Crystal record: Sn2Zr2CGe3 (R3m)

Sn2Zr2CGe3 was modelled from Sn2Si2CGe3 (R3m; itself made from SiGe by substitution) by replacing Si by Zr.

How was it computed?
We optimised the atoms and lattice with plane-wave r2SCAN in VASP, keeping the symmetry. For comparison we relaxed it with PBEsol (VASP) and the machine-learned potential PET-OMat-S.

Computing times, on virtual CPUs of a shared Intel Xeon server
Method | k-points | One run
r2SCAN (VASP) | 11×11×11 | 3.8 min on 16 CPUs
PBEsol (VASP) | 11×11×11 | 2.9 min on 8 CPUs
SCAN (VASP) | 11×11×11 | 12 min on 8 CPUs
PET-OMat-S | n/a | under 1 s on 1 CPU
One run is the wall time to compute the 8-atom cell from scratch, at fixed geometry with those k-points, plus any analysis of its bands, orbitals and charges, which differs between methods.

A machine-learned potential finds that this structure, once disturbed, distorts and gains at least 263 meV per atom. The formation energy's elemental references include diamond-cubic C. The density of states is a broadened average over interpolated bands, and can be 20% or more from the value at the Fermi level itself.

Where are the atoms?
The crystal is trigonal, R3m (No. 160, hexagonal axes), with a = 4.056 Å, c = 41.817 Å. Its sites are C 3a (0, 0, 0.1856); Zr 3a (0, 0, 0.7531), 3a (0, 0, 0.5108); Ge 3a (0, 0, 0.6880), 3a (0, 0, 0.4471), 3a (0, 0, 0.9319); Sn 3a (0, 0, 0.9949), 3a (0, 0, 0.2386).

What does the calculation predict?
Property | r2SCAN | PBEsol | PET-OMat-S
Formation energy (eV/atom) | 0.171 | 0.260 | 0.232
Volume per atom (Å³) | 24.82 | 24.15 | 25.19
Density of states at E_F (states/eV per atom) | 0.33 | 0.42 | n/a

It has no band gap in r2SCAN.

What is known of its stability?
At 0 K, PET-OMat-S finds a vibration that is very soft or unstable. In r2SCAN it is unstable against its elements.